Relaxed structures: Cd5ZnSe4Te2

In Cd5ZnSe4Te2, every Zn atom was replaced by Mg, Hg or Pb. Each began in the structure of Cd5ZnSe4Te2, and the atoms and the lattice relaxed within its symmetry.

Cd5ZnSe4Te2 (P3m1), relaxed in r2SCAN (our DFT code):
{"group": "P3m1", "cell": {"a": 4.377, "c": 21.601}, "sites": [["Cd", "1a", 0, 0, 0.4835], ["Cd", "1a", 0, 0, 0.8513], ["Cd", "1c", "2/3", "1/3", 0.0138], ["Cd", "1c", "2/3", "1/3", 0.3203], ["Cd", "1c", "2/3", "1/3", 0.6679], ["Se", "1a", 0, 0, 0.2809], ["Se", "1a", 0, 0, 0.9737], ["Se", "1c", "2/3", "1/3", 0.1371], ["Se", "1c", "2/3", "1/3", 0.4433], ["Te", "1a", 0, 0, 0.6145], ["Te", "1c", "2/3", "1/3", 0.7981], ["Zn", "1a", 0, 0, 0.1673]]}

Cd5ZnSe4Te2 (P3m1), relaxed in r2SCAN+rVV10 (our DFT code):
{"group": "P3m1", "cell": {"a": 4.349, "c": 21.509}, "sites": [["Cd", "1a", 0, 0, 0.4835], ["Cd", "1a", 0, 0, 0.8516], ["Cd", "1c", "2/3", "1/3", 0.014], ["Cd", "1c", "2/3", "1/3", 0.3203], ["Cd", "1c", "2/3", "1/3", 0.6681], ["Se", "1a", 0, 0, 0.2808], ["Se", "1a", 0, 0, 0.9738], ["Se", "1c", "2/3", "1/3", 0.1372], ["Se", "1c", "2/3", "1/3", 0.4432], ["Te", "1a", 0, 0, 0.6142], ["Te", "1c", "2/3", "1/3", 0.7979], ["Zn", "1a", 0, 0, 0.167]]}

Cd5ZnSe4Te2 (P3m1), relaxed in r2SCAN-L (VASP):
{"group": "P3m1", "cell": {"a": 4.393, "c": 21.693}, "sites": [["Cd", "1a", 0, 0, 0.4836], ["Cd", "1a", 0, 0, 0.8514], ["Cd", "1c", "2/3", "1/3", 0.0141], ["Cd", "1c", "2/3", "1/3", 0.3202], ["Cd", "1c", "2/3", "1/3", 0.6679], ["Se", "1a", 0, 0, 0.2806], ["Se", "1a", 0, 0, 0.9738], ["Se", "1c", "2/3", "1/3", 0.1374], ["Se", "1c", "2/3", "1/3", 0.4433], ["Te", "1a", 0, 0, 0.6144], ["Te", "1c", "2/3", "1/3", 0.798], ["Zn", "1a", 0, 0, 0.167]]}

Cd5MgSe4Te2 (P3m1), relaxed in r2SCAN (our DFT code):
{"group": "P3m1", "cell": {"a": 4.422, "c": 21.607}, "sites": [["Cd", "1a", 0, 0, 0.4844], ["Cd", "1a", 0, 0, 0.8493], ["Cd", "1c", "2/3", "1/3", 0.0105], ["Cd", "1c", "2/3", "1/3", 0.3231], ["Cd", "1c", "2/3", "1/3", 0.6673], ["Mg", "1a", 0, 0, 0.1656], ["Se", "1a", 0, 0, 0.285], ["Se", "1a", 0, 0, 0.9722], ["Se", "1c", "2/3", "1/3", 0.1337], ["Se", "1c", "2/3", "1/3", 0.4464], ["Te", "1a", 0, 0, 0.616], ["Te", "1c", "2/3", "1/3", 0.7981]]}

Cd5MgSe4Te2 (P3m1), relaxed in r2SCAN+rVV10 (our DFT code):
{"group": "P3m1", "cell": {"a": 4.397, "c": 21.503}, "sites": [["Cd", "1a", 0, 0, 0.4844], ["Cd", "1a", 0, 0, 0.8495], ["Cd", "1c", "2/3", "1/3", 0.0104], ["Cd", "1c", "2/3", "1/3", 0.3232], ["Cd", "1c", "2/3", "1/3", 0.6674], ["Mg", "1a", 0, 0, 0.1655], ["Se", "1a", 0, 0, 0.2851], ["Se", "1a", 0, 0, 0.9722], ["Se", "1c", "2/3", "1/3", 0.1338], ["Se", "1c", "2/3", "1/3", 0.4465], ["Te", "1a", 0, 0, 0.6158], ["Te", "1c", "2/3", "1/3", 0.798]]}

Cd5MgSe4Te2 (P3m1), relaxed in r2SCAN-L (VASP):
{"group": "P3m1", "cell": {"a": 4.431, "c": 21.681}, "sites": [["Cd", "1a", 0, 0, 0.484], ["Cd", "1a", 0, 0, 0.8498], ["Cd", "1c", "2/3", "1/3", 0.0114], ["Cd", "1c", "2/3", "1/3", 0.3224], ["Cd", "1c", "2/3", "1/3", 0.6673], ["Mg", "1a", 0, 0, 0.1657], ["Se", "1a", 0, 0, 0.2841], ["Se", "1a", 0, 0, 0.9728], ["Se", "1c", "2/3", "1/3", 0.1349], ["Se", "1c", "2/3", "1/3", 0.4458], ["Te", "1a", 0, 0, 0.6155], ["Te", "1c", "2/3", "1/3", 0.7981]]}

Cd5HgSe4Te2 (P3m1), relaxed in r2SCAN (our DFT code):
{"group": "P3m1", "cell": {"a": 4.445, "c": 21.768}, "sites": [["Cd", "1a", 0, 0, 0.4864], ["Cd", "1a", 0, 0, 0.8472], ["Cd", "1c", "2/3", "1/3", 0.0058], ["Cd", "1c", "2/3", "1/3", 0.3268], ["Cd", "1c", "2/3", "1/3", 0.6672], ["Hg", "1a", 0, 0, 0.1669], ["Se", "1a", 0, 0, 0.2904], ["Se", "1a", 0, 0, 0.9692], ["Se", "1c", "2/3", "1/3", 0.1284], ["Se", "1c", "2/3", "1/3", 0.4493], ["Te", "1a", 0, 0, 0.617], ["Te", "1c", "2/3", "1/3", 0.797]]}

Cd5HgSe4Te2 (P3m1), relaxed in r2SCAN+rVV10 (our DFT code):
{"group": "P3m1", "cell": {"a": 4.418, "c": 21.65}, "sites": [["Cd", "1a", 0, 0, 0.4863], ["Cd", "1a", 0, 0, 0.8475], ["Cd", "1c", "2/3", "1/3", 0.0059], ["Cd", "1c", "2/3", "1/3", 0.3266], ["Cd", "1c", "2/3", "1/3", 0.6673], ["Hg", "1a", 0, 0, 0.1669], ["Se", "1a", 0, 0, 0.2903], ["Se", "1a", 0, 0, 0.9694], ["Se", "1c", "2/3", "1/3", 0.1285], ["Se", "1c", "2/3", "1/3", 0.4492], ["Te", "1a", 0, 0, 0.6168], ["Te", "1c", "2/3", "1/3", 0.797]]}

Cd5HgSe4Te2 (P3m1), relaxed in r2SCAN-L (VASP):
{"group": "P3m1", "cell": {"a": 4.467, "c": 21.861}, "sites": [["Cd", "1a", 0, 0, 0.4866], ["Cd", "1a", 0, 0, 0.8468], ["Cd", "1c", "2/3", "1/3", 0.0052], ["Cd", "1c", "2/3", "1/3", 0.3272], ["Cd", "1c", "2/3", "1/3", 0.6671], ["Hg", "1a", 0, 0, 0.1671], ["Se", "1a", 0, 0, 0.2912], ["Se", "1a", 0, 0, 0.9689], ["Se", "1c", "2/3", "1/3", 0.1278], ["Se", "1c", "2/3", "1/3", 0.4498], ["Te", "1a", 0, 0, 0.6171], ["Te", "1c", "2/3", "1/3", 0.7969]]}

Cd5PbSe4Te2 (P3m1), unstable to distortion according to a learned potential, relaxed in PBEsol (our DFT code):
{"group": "P3m1", "cell": {"a": 4.43, "c": 22.379}, "sites": [["Cd", "1a", 0, 0, 0.4939], ["Cd", "1a", 0, 0, 0.8398], ["Cd", "1c", "2/3", "1/3", 0.342], ["Cd", "1c", "2/3", "1/3", 0.6673], ["Cd", "1c", "2/3", "1/3", 0.9914], ["Pb", "1a", 0, 0, 0.1694], ["Se", "1a", 0, 0, 0.3062], ["Se", "1a", 0, 0, 0.958], ["Se", "1c", "2/3", "1/3", 0.11], ["Se", "1c", "2/3", "1/3", 0.4603], ["Te", "1a", 0, 0, 0.6204], ["Te", "1c", "2/3", "1/3", 0.7929]]}

Cd5PbSe4Te2 (P3m1), unstable to distortion according to a learned potential, relaxed in r2SCAN+rVV10 (our DFT code):
{"group": "P3m1", "cell": {"a": 4.442, "c": 22.491}, "sites": [["Cd", "1a", 0, 0, 0.4937], ["Cd", "1a", 0, 0, 0.8401], ["Cd", "1c", "2/3", "1/3", 0.3422], ["Cd", "1c", "2/3", "1/3", 0.6674], ["Cd", "1c", "2/3", "1/3", 0.9913], ["Pb", "1a", 0, 0, 0.1695], ["Se", "1a", 0, 0, 0.3063], ["Se", "1a", 0, 0, 0.9582], ["Se", "1c", "2/3", "1/3", 0.1098], ["Se", "1c", "2/3", "1/3", 0.4603], ["Te", "1a", 0, 0, 0.6202], ["Te", "1c", "2/3", "1/3", 0.7929]]}

Cd5PbSe4Te2 (P3m1), unstable to distortion according to a learned potential, relaxed in r2SCAN-L (VASP):
{"group": "P3m1", "cell": {"a": 4.488, "c": 22.65}, "sites": [["Cd", "1a", 0, 0, 0.4936], ["Cd", "1a", 0, 0, 0.8401], ["Cd", "1c", "2/3", "1/3", 0.3416], ["Cd", "1c", "2/3", "1/3", 0.6672], ["Cd", "1c", "2/3", "1/3", 0.9917], ["Pb", "1a", 0, 0, 0.1692], ["Se", "1a", 0, 0, 0.3057], ["Se", "1a", 0, 0, 0.9585], ["Se", "1c", "2/3", "1/3", 0.1105], ["Se", "1c", "2/3", "1/3", 0.46], ["Te", "1a", 0, 0, 0.6203], ["Te", "1c", "2/3", "1/3", 0.7932]]}
